Crystal record: YTa2Rh3 (P4/mmm)

This crystal was built from YHf2Rh3 (P4/mmm) by replacing Hf by Ta.

How was it computed?
Our DFT code relaxed the cell in r2SCAN, with our DFT code's soft PAW datasets, plane waves to 500 eV, Gaussian smearing of 0.1 eV. A copy was also relaxed with the hybrid HSE06 (our DFT code) and PBEsol (our DFT code).

Computing times, on virtual CPUs of a shared AMD EPYC server
Method | k-points | One run
r2SCAN (our DFT code) | 12×12×4 | 48 s on 1 CPU
r2SCAN (VASP) | 12×12×4 | not given
PBEsol (our DFT code) | 12×12×4 | 59 s on 1 CPU
r2SCAN+SOC (our DFT code) | 12×12×4 | 52 s on 2 CPUs
HSEsol (our DFT code) | 10×10×3 | 30 s on 4 CPUs
HSE06 (our DFT code) | 10×10×3 | 31 s on 4 CPUs
One run is the wall time to compute the 6-atom cell from scratch, at fixed geometry with those k-points, plus any analysis of its bands, orbitals and charges, which differs between methods.

A machine-learned potential finds that this structure, once disturbed, distorts and gains at least 46 meV per atom. r2SCAN: This metal's phonons change too much with the k-mesh or smearing to give. HSE06 tends to make a metal's bands too wide and its moments too large, so a GGA is often nearer to measurement. The density of states is a broadened average over interpolated bands, and can be 20% or more from the value at the Fermi level itself.

Where are the atoms?
The crystal is tetragonal (P4/mmm). Its primitive cell in POSCAR format:
YTa2Rh3
1.0
3.1952 0 0
0 3.1952 0
0 0 10.3394
Y Rh Ta
1 3 2
Direct
0 0 0
0.5 0.5 0.5
0.5 0.5 0.2125
0.5 0.5 0.7875
0 0 0.3445
0 0 0.6555

What is known of its stability?
At 0 K, r2SCAN finds no imaginary vibration at the zone centre, though the machine-learned potential PET-OMat-S finds it unstable against strain.

What does the calculation predict?
Property | Method and value
Formation energy (eV/atom) | r2SCAN gives −0.535, HSE06 gives −0.663, PBEsol gives −0.479
Volume per atom (Å³) | r2SCAN gives 17.59, HSE06 gives 17.62, PBEsol gives 17.13
Bulk modulus (GPa) | HSE06 gives 158, PBEsol gives 158
Density of states at E_F (states/eV per atom) | r2SCAN gives 0.90, HSE06 gives 0.63, PBEsol gives 1.00
Highest phonon at Γ (cm⁻¹) | HSE06 gives 194

It has no band gap in r2SCAN, and the states at the Fermi level are mainly Ta d and Rh d. It has none in HSEsol or HSE06 either.